Ag5BiS4Cl2 (Amm2)

Ag5BiS4Cl2 was derived from Ag5PS4Cl2 (Amm2) by replacing P by Bi.

Method
The geometry is from PBEsol (our DFT code, 420 eV cutoff) under symmetry constraints. Single-point runs followed with the hybrid HSEsol (our DFT code). Values from the machine-learned potential MACE-MPA-0 follow a separate relaxation.

Computing times, on virtual CPUs of a shared Intel Xeon (Granite Rapids) server
Method | k-points | One run
PBEsol (our DFT code) | 4×5×5 | 2.8 min on 1 CPU
r2SCAN (VASP) | 4×5×5 | not given
HSEsol (our DFT code) | 2×3×3 | 6.9 min on 1 CPU
MACE-MPA-0 | n/a | under 1 s on 1 CPU
One run is the wall time to compute the 12-atom cell from scratch, at fixed geometry with those k-points, plus any analysis of its bands, orbitals and charges, which differs between methods.

Spin-orbit coupling is left out of the properties listed below, though the crystal holds Bi. The formation energy's elemental references include the S8 molecule.

Structure
The crystal is orthorhombic, Amm2 (No. 38), with a = 7.612 Å, b = 11.723 Å, c = 6.030 Å. Its sites are Bi 2a (0, 0, 0.453); S 4c (0.270, 0, 0.693), 4d (0, 0.1783, 0.212); Cl 4e (1/2, 0.1714, 0.136); Ag 8f (0.226, 0.3097, 0.366), 2b (1/2, 0, 0.406). Bi has 4 S at 2.51 to 2.55 Å.

Properties
Property | Method and value
Band gap (eV) | PBEsol gives 0.11, HSEsol gives 0.56
Formation energy (eV/atom) | PBEsol gives −0.172, MACE-MPA-0 gives −0.211
Volume per atom (Å³) | PBEsol gives 22.42, MACE-MPA-0 gives 24.94
Bulk modulus (GPa) | MACE-MPA-0 gives 33
Highest TO phonon at Γ (cm⁻¹) | PBEsol gives 297, MACE-MPA-0 gives 253

The PBEsol gap is so narrow that the bands may be crossed or inverted.

Stability
At 0 K, PBEsol finds almost no stiffness against one strain.